Relaxed structures: TiSi2O6

The amount of F in TiSi2O6 was varied, by putting it in place of one O atom (next to 2 Si) in cells of 36 and 9 atoms. In each cell the atoms and the lattice relaxed.

TiSi2O6 (C222), relaxed in WC (GPAW):
{"group": "C222", "cell": {"a": 5.175, "b": 9.458, "c": 5.84}, "sites": [["O", "4h", 0, 0.2159, 0.5], ["O", "8l", 0.1966, 0.3881, 0.1792], ["Si", "4k", 0.25, 0.25, 0.3405], ["Ti", "2b", 0, 0.5, 0]]}

F substituting for O (next to 2 Si) in TiSi2O6 (C222), 4.17% F, spin-polarized, relaxed in LDA (Quantum ESPRESSO):
36
Lattice="-4.7425 0 -5.539 4.7571 0 -5.5523 -4.7498 -9.4065 0.0067" pbc="T T T"
Si -3.272 -7.046 -9.654
Si -1.545 -2.47 -9.582
O -0.026 -2.206 -9.103
O -4.691 -7.289 -8.995
F -2.364 -6.373 -8.315
O -2.364 -3.06 -8.315
Si 0.878 -2.369 -7.782
Si -5.642 -6.967 -7.714
Si -1.456 -7.046 -6.976
O -5.108 -5.628 -6.981
O 0.481 -3.729 -6.958
Si -3.183 -2.47 -7.048
O 0.587 -1.135 -6.792
O -5.502 -8.202 -6.719
O -2.277 -8.314 -6.582
O -2.508 -1.146 -6.462
O -1.392 -5.814 -5.965
O -3.285 -3.625 -5.91
Ti 0.007 -4.699 -5.546
Ti -4.743 -4.619 -5.539
Ti -1.39 -0.042 -5.546
Ti 1.404 -0.042 -5.546
O -6.2 -3.625 -5.168
O 1.406 -5.814 -5.126
O 2.522 -1.146 -4.63
O -7.208 -8.314 -4.496
O -3.983 -8.202 -4.359
O -0.573 -1.135 -4.299
O -4.377 -5.628 -4.097
O -0.466 -3.729 -4.133
Si -3.843 -6.967 -3.364
Si -0.864 -2.369 -3.309
O -2.371 -6.735 -2.769
O -2.371 -2.462 -2.769
O -4.794 -7.289 -2.083
O 0.04 -2.206 -1.988

F substituting for O (next to 2 Si) in TiSi2O6 (C222), 16.7% F, relaxed in LDA (Quantum ESPRESSO):
9
Lattice="-4.321 0 0.0527 -2.1605 4.9367 0.0263 0.0546 0 -6.2962" pbc="T T T"
O -2.491 1.31 -4.967
O -3.833 3.677 -4.959
Si -3.302 2.411 -4.204
O -4.294 1.806 -3.095
F -2.133 3.118 -3.122
Si -5.286 2.411 -1.986
O -1.776 1.31 -1.277
O -4.755 3.677 -1.232
Ti -2.16 0.026 0.026

F substituting for O (next to 2 Si) in TiSi2O6 (C222), 16.7% F, relaxed in WC (GPAW):
9
Lattice="-4.5453 0 0.0505 -2.2726 5.0127 0.0252 0.0542 0 -6.303" pbc="T T T"
O -2.715 1.298 -4.977
O -3.947 3.756 -4.98
Si -3.477 2.455 -4.212
O -4.518 1.885 -3.101
F -2.246 3.125 -3.126
Si -5.559 2.455 -1.991
O -1.776 1.298 -1.276
O -5.09 3.756 -1.222
Ti -2.273 0.025 0.025

F substituting for O (next to 2 Si) in TiSi2O6 (C222), 16.7% F, relaxed in PBE (CP2K) (doubtful: it relaxed to a cell whose proportions differ from the given one's by over 8%):
9
Lattice="-4.7149 0 0.0364 -2.3575 5.0468 0.0182 0.0363 0 -6.2644" pbc="T T T"
O -2.922 1.278 -4.95
O -4.011 3.791 -4.983
Si -3.62 2.478 -4.2
O -4.697 1.974 -3.096
F -2.339 3.1 -3.114
Si -5.774 2.478 -1.992
O -1.756 1.278 -1.278
O -5.383 3.791 -1.209
Ti -2.357 0.019 0.018
